Relaxed structures: TiSiO4

Shear strain was applied to TiSiO4 between [100] and [001]. The strain is the decrease of the right angle between them, in hundredths of a radian. Indices refer to the conventional cell of the ordered crystal (P2). Only the atoms relaxed in the strained cells.

TiSiO4 (P2), +1.5% shear strain between [100] and [001], relaxed in PBEsol (VASP):
{"group": "P2", "cell": {"a": 5.823, "b": 5.332, "c": 9.237, "beta": 90.77}, "sites": [["O", "2e", 0.0073, 0.0674, 0.8082], ["O", "2e", 0.0777, 0.5406, 0.2709], ["O", "2e", 0.3004, 0.6481, 0.9299], ["O", "2e", 0.3083, 0.1673, 0.3942], ["O", "2e", 0.3329, 0.7873, 0.6238], ["O", "2e", 0.3897, 0.2869, 0.122], ["Si", "1c", 0.5, 0.4688, 0], ["Si", "2e", 0.1911, 0.2654, 0.2437], ["Ti", "1d", 0.5, 0.9734, 0.5], ["Ti", "2e", 0.1416, 0.7659, 0.775]]}

TiSiO4 (P2), +3% shear strain between [100] and [001], relaxed in PBEsol (VASP):
{"group": "P2", "cell": {"a": 5.823, "b": 5.332, "c": 9.238, "beta": 91.63}, "sites": [["O", "2e", 0.012, 0.0711, 0.8082], ["O", "2e", 0.0829, 0.544, 0.2704], ["O", "2e", 0.303, 0.6466, 0.9263], ["O", "2e", 0.3119, 0.1657, 0.3916], ["O", "2e", 0.3278, 0.7858, 0.6207], ["O", "2e", 0.3852, 0.2846, 0.1192], ["Si", "1c", 0.5, 0.4663, 0], ["Si", "2e", 0.1907, 0.2667, 0.2419], ["Ti", "1d", 0.5, 0.9699, 0.5], ["Ti", "2e", 0.1408, 0.7675, 0.7726]]}

TiSiO4 (P2), +4.5% shear strain between [100] and [001], relaxed in PBEsol (VASP):
{"group": "P2", "cell": {"a": 5.824, "b": 5.332, "c": 9.239, "beta": 92.49}, "sites": [["O", "2e", 0.0164, 0.0742, 0.8081], ["O", "2e", 0.0874, 0.5467, 0.27], ["O", "2e", 0.306, 0.6454, 0.9223], ["O", "2e", 0.3159, 0.1642, 0.3889], ["O", "2e", 0.3223, 0.7845, 0.6173], ["O", "2e", 0.3802, 0.2829, 0.1162], ["Si", "1c", 0.5, 0.4641, 0], ["Si", "2e", 0.1903, 0.2678, 0.2401], ["Ti", "1d", 0.5, 0.9664, 0.5], ["Ti", "2e", 0.14, 0.769, 0.77]]}
